Relaxed structures: Rb2CsKAg4Te4

In Rb2CsKAg4Te4, every Te atom was replaced by S or Se. Each began in the structure of Rb2CsKAg4Te4, and the atoms and the lattice relaxed within its symmetry.

Rb2CsKAg4Te4 (C2/m), relaxed in LDA (VASP):
{"group": "C2/m", "cell": {"a": 21.663, "b": 4.685, "c": 8.12, "beta": 111.72}, "sites": [["Ag", "4i", 0.1257, 0.5, 0.294], ["Ag", "4i", 0.1268, 0, 0.795], ["Cs", "2a", 0, 0, 0], ["K", "2d", 0, 0.5, 0.5], ["Rb", "4i", 0.2498, 0.5, 0.7469], ["Te", "4i", 0.1234, 0, 0.4607], ["Te", "4i", 0.1291, 0.5, 0.9623]]}

Rb2CsKAg4Te4 (C2/m), relaxed in r2SCAN+SOC (our DFT code):
{"group": "C2/m", "cell": {"a": 22.38, "b": 4.818, "c": 8.355, "beta": 111.64}, "sites": [["Ag", "4i", 0.1258, 0.5, 0.294], ["Ag", "4i", 0.1268, 0, 0.7949], ["Cs", "2a", 0, 0, 0], ["K", "2d", 0, 0.5, 0.5], ["Rb", "4i", 0.2498, 0.5, 0.7475], ["Te", "4i", 0.1235, 0, 0.4609], ["Te", "4i", 0.129, 0.5, 0.962]]}

Rb2CsKAg4S4 (C2/m), relaxed in PBEsol (our DFT code):
{"group": "C2/m", "cell": {"a": 20.912, "b": 4.307, "c": 7.487, "beta": 110.63}, "sites": [["Ag", "4i", 0.1254, 0.5, 0.2947], ["Ag", "4i", 0.1257, 0, 0.7934], ["Cs", "2a", 0, 0, 0], ["K", "2d", 0, 0.5, 0.5], ["Rb", "4i", 0.2498, 0.5, 0.7492], ["S", "4i", 0.1228, 0, 0.4608], ["S", "4i", 0.1294, 0.5, 0.9638]]}

Rb2CsKAg4S4 (C2/m), relaxed in r2SCAN (our DFT code):
{"group": "C2/m", "cell": {"a": 20.992, "b": 4.38, "c": 7.622, "beta": 110.9}, "sites": [["Ag", "4i", 0.1258, 0.5, 0.2954], ["Ag", "4i", 0.126, 0, 0.7938], ["Cs", "2a", 0, 0, 0], ["K", "2d", 0, 0.5, 0.5], ["Rb", "4i", 0.2497, 0.5, 0.7487], ["S", "4i", 0.1226, 0, 0.4613], ["S", "4i", 0.13, 0.5, 0.9645]]}

Rb2CsKAg4S4 (C2/m), relaxed in r2SCAN+SOC (our DFT code):
{"group": "C2/m", "cell": {"a": 20.997, "b": 4.379, "c": 7.619, "beta": 110.88}, "sites": [["Ag", "4i", 0.1258, 0.5, 0.2953], ["Ag", "4i", 0.126, 0, 0.7938], ["Cs", "2a", 0, 0, 0], ["K", "2d", 0, 0.5, 0.5], ["Rb", "4i", 0.2497, 0.5, 0.7488], ["S", "4i", 0.1226, 0, 0.4613], ["S", "4i", 0.1301, 0.5, 0.9645]]}

Rb2CsKAg4S4 (C2/m), relaxed in SCAN+rVV10 (VASP):
{"group": "C2/m", "cell": {"a": 20.811, "b": 4.354, "c": 7.545, "beta": 110.87}, "sites": [["Ag", "4i", 0.1268, 0, 0.7937], ["Ag", "4i", 0.1268, 0.5, 0.2949], ["Cs", "2a", 0, 0, 0], ["K", "2d", 0, 0.5, 0.5], ["Rb", "4i", 0.2498, 0.5, 0.7488], ["S", "4i", 0.1241, 0, 0.4609], ["S", "4i", 0.1297, 0.5, 0.9618]]}

Rb2CsKAg4Se4 (C2/m), relaxed in PBEsol (our DFT code):
{"group": "C2/m", "cell": {"a": 21.316, "b": 4.489, "c": 7.79, "beta": 111.15}, "sites": [["Ag", "4i", 0.1254, 0.5, 0.294], ["Ag", "4i", 0.1259, 0, 0.7937], ["Cs", "2a", 0, 0, 0], ["K", "2d", 0, 0.5, 0.5], ["Rb", "4i", 0.2498, 0.5, 0.7488], ["Se", "4i", 0.1232, 0, 0.4605], ["Se", "4i", 0.129, 0.5, 0.9626]]}

Rb2CsKAg4Se4 (C2/m), relaxed in r2SCAN (our DFT code):
{"group": "C2/m", "cell": {"a": 21.41, "b": 4.559, "c": 7.921, "beta": 111.38}, "sites": [["Ag", "4i", 0.1258, 0.5, 0.2946], ["Ag", "4i", 0.1263, 0, 0.7942], ["Cs", "2a", 0, 0, 0], ["K", "2d", 0, 0.5, 0.5], ["Rb", "4i", 0.2496, 0.5, 0.7482], ["Se", "4i", 0.123, 0, 0.4611], ["Se", "4i", 0.1296, 0.5, 0.9632]]}

Rb2CsKAg4Se4 (C2/m), relaxed in LDA (VASP):
{"group": "C2/m", "cell": {"a": 20.814, "b": 4.433, "c": 7.699, "beta": 111.34}, "sites": [["Ag", "4i", 0.1255, 0.5, 0.2943], ["Ag", "4i", 0.1262, 0, 0.7944], ["Cs", "2a", 0, 0, 0], ["K", "2d", 0, 0.5, 0.5], ["Rb", "4i", 0.2497, 0.5, 0.7474], ["Se", "4i", 0.1228, 0, 0.461], ["Se", "4i", 0.1298, 0.5, 0.9636]]}

Rb2CsKAg4Se4 (C2/m), relaxed in r2SCAN+SOC (our DFT code):
{"group": "C2/m", "cell": {"a": 21.413, "b": 4.558, "c": 7.918, "beta": 111.37}, "sites": [["Ag", "4i", 0.1258, 0.5, 0.2946], ["Ag", "4i", 0.1263, 0, 0.7942], ["Cs", "2a", 0, 0, 0], ["K", "2d", 0, 0.5, 0.5], ["Rb", "4i", 0.2496, 0.5, 0.7482], ["Se", "4i", 0.123, 0, 0.4611], ["Se", "4i", 0.1296, 0.5, 0.9632]]}

Rb2CsKAg4Se4 (C2/m), relaxed in SCAN+rVV10 (VASP):
{"group": "C2/m", "cell": {"a": 21.201, "b": 4.516, "c": 7.864, "beta": 111.5}, "sites": [["Ag", "4i", 0.1265, 0.5, 0.2937], ["Ag", "4i", 0.1267, 0, 0.7933], ["Cs", "2a", 0, 0, 0], ["K", "2d", 0, 0.5, 0.5], ["Rb", "4i", 0.2496, 0.5, 0.7481], ["Se", "4i", 0.1233, 0, 0.4608], ["Se", "4i", 0.1298, 0.5, 0.9624]]}

Rb2CsKAg4Se4 (C2/m), held on the lattice of Rb2CsKAg4Te4, relaxed in HSE06 (our DFT code):
{"group": "C2/m", "cell": {"a": 22.66, "b": 4.828, "c": 8.371, "beta": 111.45}, "sites": [["Ag", "4i", 0.1258, 0, 0.792], ["Ag", "4i", 0.1259, 0.5, 0.2959], ["Cs", "2a", 0, 0, 0], ["K", "2d", 0, 0.5, 0.5], ["Rb", "4i", 0.25, 0.5, 0.7532], ["Se", "4i", 0.1241, 0, 0.4606], ["Se", "4i", 0.1277, 0.5, 0.9604]]}

Rb2CsKAg4Se4 (C2/m), held on the lattice of Rb2CsKAg4Te4, relaxed in PBEsol (our DFT code):
{"group": "C2/m", "cell": {"a": 22.209, "b": 4.742, "c": 8.216, "beta": 111.48}, "sites": [["Ag", "4i", 0.1256, 0.5, 0.2942], ["Ag", "4i", 0.1258, 0, 0.792], ["Cs", "2a", 0, 0, 0], ["K", "2d", 0, 0.5, 0.5], ["Rb", "4i", 0.25, 0.5, 0.7519], ["Se", "4i", 0.1243, 0, 0.4608], ["Se", "4i", 0.1273, 0.5, 0.9599]]}

Rb2CsKAg4Se4 (C2/m), held on the lattice of Rb2CsKAg4Te4, relaxed in r2SCAN (our DFT code):
{"group": "C2/m", "cell": {"a": 22.379, "b": 4.819, "c": 8.356, "beta": 111.64}, "sites": [["Ag", "4i", 0.1259, 0.5, 0.2951], ["Ag", "4i", 0.1263, 0, 0.7928], ["Cs", "2a", 0, 0, 0], ["K", "2d", 0, 0.5, 0.5], ["Rb", "4i", 0.2498, 0.5, 0.7519], ["Se", "4i", 0.1242, 0, 0.4614], ["Se", "4i", 0.1281, 0.5, 0.9607]]}

Rb2CsKAg4Se4 (C2/m), held on the lattice of Rb2CsKAg4Te4, relaxed in r2SCAN+SOC (our DFT code):
{"group": "C2/m", "cell": {"a": 22.379, "b": 4.818, "c": 8.355, "beta": 111.64}, "sites": [["Ag", "4i", 0.1259, 0.5, 0.2952], ["Ag", "4i", 0.1262, 0, 0.7928], ["Cs", "2a", 0, 0, 0], ["K", "2d", 0, 0.5, 0.5], ["Rb", "4i", 0.2499, 0.5, 0.7519], ["Se", "4i", 0.1242, 0, 0.4614], ["Se", "4i", 0.1281, 0.5, 0.9607]]}

Rb2CsKAg4Se4 (C2/m), held on the lattice of Rb2CsKAg4Te4, relaxed in SCAN+rVV10 (VASP):
{"group": "C2/m", "cell": {"a": 22.146, "b": 4.749, "c": 8.267, "beta": 111.71}, "sites": [["Ag", "4i", 0.1251, 0.5, 0.2961], ["Ag", "4i", 0.1252, 0, 0.7954], ["Cs", "2a", 0, 0, 0], ["K", "2d", 0, 0.5, 0.5], ["Rb", "4i", 0.2497, 0.5, 0.7509], ["Se", "4i", 0.1237, 0, 0.4631], ["Se", "4i", 0.128, 0.5, 0.9624]]}
